Relaxed structures: ScGaN2

One point defect at a time was put into strained ScGaN2: N vacancy; Ga-on-Sc antisite; Ga vacancy. The perfect cell has 28 atoms. Its lattice was held, and the atoms relaxed.

ScGaN2 (R-3m), under +1% of biaxial strain in the (0001) plane ({111} on the underlying cubic axes), relaxed in PBE (VASP):
{"group": "R-3m", "cell": {"a": 3.173, "c": 14.884}, "sites": [["Ga", "3a", 0, 0, 0], ["N", "6c", 0, 0, 0.2528], ["Sc", "3b", 0, 0, 0.5]]}

A neutral N vacancy in ScGaN2 (R-3m), under +1% of biaxial strain in the (0001) plane ({111} on the underlying cubic axes), 28-atom cell, relaxed in PBE (VASP):
27
Lattice="4.76 -0.9161 -4.9613 -3.1733 -3.6642 -4.9613 -1.5867 4.5803 -4.9613" pbc="T T T"
Ga -0.003 -0.001 -14.861
Ga -0.001 -1.872 -9.912
Ga -1.623 0.935 -9.91
Ga 1.623 0.937 -9.907
N 0.011 -3.662 -8.722
N -1.58 -0.907 -8.745
N 1.57 -0.915 -8.745
N -3.18 1.817 -8.722
N 0.002 1.817 -8.746
N 3.161 1.841 -8.722
Sc 1.591 -2.685 -7.458
Sc -3.124 -0.04 -7.459
Sc 1.525 2.721 -7.457
Sc -1.581 -2.766 -7.445
Sc -0.003 -0.001 -7.441
Sc 3.181 0.014 -7.445
Sc -1.607 2.747 -7.447
N -3.165 -1.833 -6.162
N 0.003 -1.835 -6.155
N 3.164 -1.826 -6.162
N -1.594 0.91 -6.155
N 1.581 0.919 -6.156
N -0.008 3.652 -6.162
Ga -1.585 -0.907 -4.971
Ga 1.574 -0.919 -4.971
Ga 0.006 1.823 -4.971
N -0.003 -0.001 -3.779

A neutral Ga-on-Sc antisite in ScGaN2 (R-3m), under +1% of biaxial strain in the (0001) plane ({111} on the underlying cubic axes), 28-atom cell, relaxed in PBE (VASP):
{"group": "R-3", "cell": {"a": 8.396, "c": 14.884}, "sites": [["Ga", "3a", 0, 0, 0], ["Ga", "3b", 0, 0, 0.5], ["Ga", "18f", 0.0516, 0.8171, 0.1647], ["N", "6c", 0, 0, 0.2493], ["N", "18f", 0.0472, 0.8168, 0.9137], ["N", "18f", 0.0479, 0.8092, 0.4194], ["Sc", "18f", 0.0492, 0.8088, 0.6666]]}

A neutral Ga vacancy in ScGaN2 (R-3m), under +1% of biaxial strain in the (0001) plane ({111} on the underlying cubic axes), 28-atom cell, spin-polarized, relaxed in PBE (VASP):
{"group": "R-3", "cell": {"a": 8.396, "c": 14.884}, "sites": [["Ga", "18f", 0.0481, 0.8058, 0.668], ["N", "6c", 0, 0, 0.2496], ["N", "18f", 0.046, 0.81, 0.4133], ["N", "18f", 0.0536, 0.7948, 0.9161], ["Sc", "3b", 0, 0, 0.5], ["Sc", "18f", 0.0502, 0.8172, 0.1582]]}
